Relaxed structures: WMo

One point defect at a time was put into WMo: W-on-Mo antisite; H interstitial. The perfect cell has 36 atoms. Its lattice was held, and the atoms relaxed.

A neutral W-on-Mo antisite in WMo (Cmme), 36-atom cell, relaxed in PBEsol:
{"group": "Cmm2", "cell": {"a": 9.418, "b": 13.336, "c": 8.895}, "sites": [["Mo", "2b", 0, 0.5, 0.6243], ["Mo", "4d", 0.1666, 0.5, 0.3757], ["Mo", "4d", 0.1668, 0, 0.6245], ["Mo", "4e", 0, 0.1666, 0.6243], ["Mo", "4e", 0, 0.3334, 0.3757], ["Mo", "8f", 0.1666, 0.3333, 0.6244], ["Mo", "8f", 0.1667, 0.1667, 0.3757], ["W", "2a", 0, 0, 0.3757], ["W", "2a", 0, 0, 0.8742], ["W", "2b", 0, 0.5, 0.1257], ["W", "4d", 0.1665, 0.5, 0.8743], ["W", "4d", 0.1669, 0, 0.1255], ["W", "4e", 0, 0.1666, 0.1258], ["W", "4e", 0, 0.3333, 0.8743], ["W", "8f", 0.1666, 0.3333, 0.1257], ["W", "8f", 0.1667, 0.1667, 0.8743]]}

A neutral H interstitial in WMo (Cmme), 36-atom cell, relaxed in PBEsol:
37
Lattice="4.7089 -6.6678 0 4.7089 6.6678 0 0 0 8.895" pbc="T T T"
W 4.703 -5.539 1.063
W 3.139 -3.315 1.075
W 6.279 -3.316 1.067
W 1.57 -1.098 1.071
W 4.71 -1.097 1.075
W 7.847 -1.097 1.075
W 3.145 1.128 1.063
W 6.279 1.126 1.077
W 4.709 3.352 1.075
Mo 1.57 1.151 3.229
Mo 4.706 -3.317 3.296
Mo 3.148 -1.099 3.29
Mo 6.279 -1.094 3.296
Mo 4.71 1.127 3.293
Mo 7.847 1.127 3.293
Mo 6.279 3.346 3.294
Mo 3.142 3.351 3.296
Mo 4.7 5.568 3.29
H 1.57 0.556 4.948
Mo 4.651 -5.521 5.532
Mo 3.139 -3.32 5.51
Mo 6.279 -3.307 5.507
Mo 1.57 -1.164 5.531
Mo 4.712 -1.1 5.51
Mo 7.845 -1.1 5.51
Mo 3.197 1.147 5.532
Mo 6.279 1.127 5.51
Mo 4.71 3.348 5.51
W 4.708 -3.317 7.735
W 3.144 -1.096 7.737
W 6.279 -1.097 7.732
W 1.57 1.126 7.741
W 4.717 1.127 7.741
W 7.84 1.127 7.741
W 6.279 3.347 7.737
W 3.141 3.351 7.735
W 4.704 5.572 7.737
